Relaxed structures: SnGe3

In SnGe3, every Sn atom was replaced by Si or Pb. Each began in the structure of SnGe3, and the atoms and the lattice relaxed within its symmetry.

SiGe3 (P3m1), relaxed in PBEsol:
{"group": "P3m1", "cell": {"a": 3.948, "c": 19.549}, "sites": [["Ge", "1a", 0, 0, 0.1868], ["Ge", "1a", 0, 0, 0.5202], ["Ge", "1a", 0, 0, 0.6461], ["Ge", "1a", 0, 0, 0.9791], ["Ge", "1b", "1/3", "2/3", 0.023], ["Ge", "1b", "1/3", "2/3", 0.3507], ["Ge", "1b", "1/3", "2/3", 0.4768], ["Ge", "1b", "1/3", "2/3", 0.6894], ["Ge", "1b", "1/3", "2/3", 0.8156], ["Si", "1a", 0, 0, 0.3104], ["Si", "1a", 0, 0, 0.8558], ["Si", "1b", "1/3", "2/3", 0.1462]]}

PbGe3 (P3m1), held on the lattice of SnGe3, relaxed in PBEsol:
{"group": "P3m1", "cell": {"a": 4.157, "c": 20.609}, "sites": [["Ge", "1a", 0, 0, 0.1928], ["Ge", "1a", 0, 0, 0.5252], ["Ge", "1a", 0, 0, 0.6438], ["Ge", "1a", 0, 0, 0.9778], ["Ge", "1b", "1/3", "2/3", 0.0115], ["Ge", "1b", "1/3", "2/3", 0.3728], ["Ge", "1b", "1/3", "2/3", 0.4905], ["Ge", "1b", "1/3", "2/3", 0.6786], ["Ge", "1b", "1/3", "2/3", 0.7964], ["Pb", "1a", 0, 0, 0.3212], ["Pb", "1a", 0, 0, 0.8478], ["Pb", "1b", "1/3", "2/3", 0.1416]]}
